Relaxed structures: MgZnW2O8

In MgZnW2O8, one W atom in 4 (site 2 of 2) was replaced by V or Mo. All runs used one cell of 24 atoms, in which the atoms and the lattice relaxed.

V substituting for W (site 2 of 2) in MgZnW2O8 (P2), 1 in 4, spin-polarized, relaxed in PBEsol (VASP):
24
Lattice="-4.5866 0 -4.9007 4.7008 0 -4.9138 4.6437 -5.6782 -0.0065" pbc="T T T"
O 1.327 -2.144 -9.094
O 3.545 -3.554 -8.103
Zn 2.407 -1.821 -7.364
W 4.709 -4.671 -7.294
O 1.27 -3.554 -6.625
O 5.941 -3.534 -6.614
O 1.053 -0.631 -6.452
O 3.687 -5.06 -5.79
O -1.091 -2.098 -5.63
O 3.488 -2.144 -5.635
Mg 2.335 -3.788 -4.905
Mg 7.067 -3.788 -4.923
V 0.057 -1.068 -4.907
W 4.701 -1.004 -4.914
O 1.205 -2.098 -4.185
O 1.044 -5.095 -3.991
O 5.715 -5.06 -4.038
O -0.938 -0.631 -3.363
O 3.664 -0.618 -3.343
O 3.461 -3.534 -3.213
W 4.693 -4.671 -2.533
Zn 2.35 -1.859 -2.457
O 1.036 -0.618 -1.571
O 3.657 -5.095 -0.923

Mo substituting for W (site 2 of 2) in MgZnW2O8 (P2), 1 in 4, relaxed in PBEsol (VASP):
24
Lattice="-4.6404 0 -4.9279 4.7223 0 -4.9096 4.6814 -5.6962 0.0091" pbc="T T T"
O 1.29 -2.15 -9.103
O 3.545 -3.55 -8.125
W 4.733 -4.666 -7.355
Zn 2.402 -1.841 -7.374
O 1.259 -3.55 -6.622
O 5.945 -3.55 -6.62
O 1.064 -0.611 -6.46
O 3.712 -5.089 -5.818
O -1.154 -2.148 -5.655
O 3.514 -2.15 -5.644
Mg 2.385 -3.822 -4.913
Mg 7.06 -3.822 -4.906
Mo 0.041 -1.056 -4.919
W 4.722 -1.02 -4.91
O 1.236 -2.148 -4.182
O 1.041 -5.099 -4.009
O 5.733 -5.089 -4.001
O -0.982 -0.611 -3.377
O 3.689 -0.613 -3.348
O 3.499 -3.55 -3.199
W 4.711 -4.666 -2.464
Zn 2.361 -1.843 -2.455
O 1.034 -0.613 -1.562
O 3.681 -5.099 -0.9
